Relaxed structures: PbSb2O6

In PbSb2O6, every Pb atom was replaced by Ca, Sr or Ba. Each began in the structure of PbSb2O6, and the atoms and the lattice relaxed within its symmetry.

PbSb2O6 (P-31m), relaxed in revTPSS (VASP):
{"group": "P-31m", "cell": {"a": 5.337, "c": 5.39}, "sites": [["O", "6k", 0, 0.3773, 0.2923], ["Pb", "1a", 0, 0, 0], ["Sb", "2d", "1/3", "2/3", 0.5]]}

CaSb2O6 (P-31m), relaxed in revTPSS (VASP):
{"group": "P-31m", "cell": {"a": 5.278, "c": 5.087}, "sites": [["Ca", "1a", 0, 0, 0], ["O", "6k", 0, 0.3676, 0.2822], ["Sb", "2d", "1/3", "2/3", 0.5]]}

CaSb2O6 (P-31m), relaxed in PBE (CP2K):
{"group": "P-31m", "cell": {"a": 5.403, "c": 5.123}, "sites": [["Ca", "1a", 0, 0, 0], ["O", "6k", 0, 0.3678, 0.2795], ["Sb", "2d", "1/3", "2/3", 0.5]]}

SrSb2O6 (P-31m), relaxed in revTPSS (VASP):
{"group": "P-31m", "cell": {"a": 5.314, "c": 5.452}, "sites": [["O", "6k", 0, 0.3766, 0.294], ["Sb", "2d", "1/3", "2/3", 0.5], ["Sr", "1a", 0, 0, 0]]}

SrSb2O6 (P-31m), relaxed in PBE (CP2K):
{"group": "P-31m", "cell": {"a": 5.439, "c": 5.492}, "sites": [["O", "6k", 0, 0.3769, 0.2912], ["Sb", "2d", "1/3", "2/3", 0.5], ["Sr", "1a", 0, 0, 0]]}

BaSb2O6 (P-31m), relaxed in revTPSS (VASP):
{"group": "P-31m", "cell": {"a": 5.347, "c": 5.83}, "sites": [["Ba", "1a", 0, 0, 0], ["O", "6k", 0, 0.3841, 0.3051], ["Sb", "2d", "1/3", "2/3", 0.5]]}

CaSb2O6 (P-31m), held on the lattice of PbSb2O6, relaxed in revTPSS (VASP):
{"group": "P-31m", "cell": {"a": 5.337, "c": 5.39}, "sites": [["Ca", "1a", 0, 0, 0], ["O", "6k", 0, 0.3695, 0.2927], ["Sb", "2d", "1/3", "2/3", 0.5]]}

CaSb2O6 (P-31m), held on the lattice of PbSb2O6, relaxed in PBE (CP2K):
{"group": "P-31m", "cell": {"a": 5.47, "c": 5.476}, "sites": [["Ca", "1a", 0, 0, 0], ["O", "6k", 0, 0.3701, 0.291], ["Sb", "2d", "1/3", "2/3", 0.5]]}
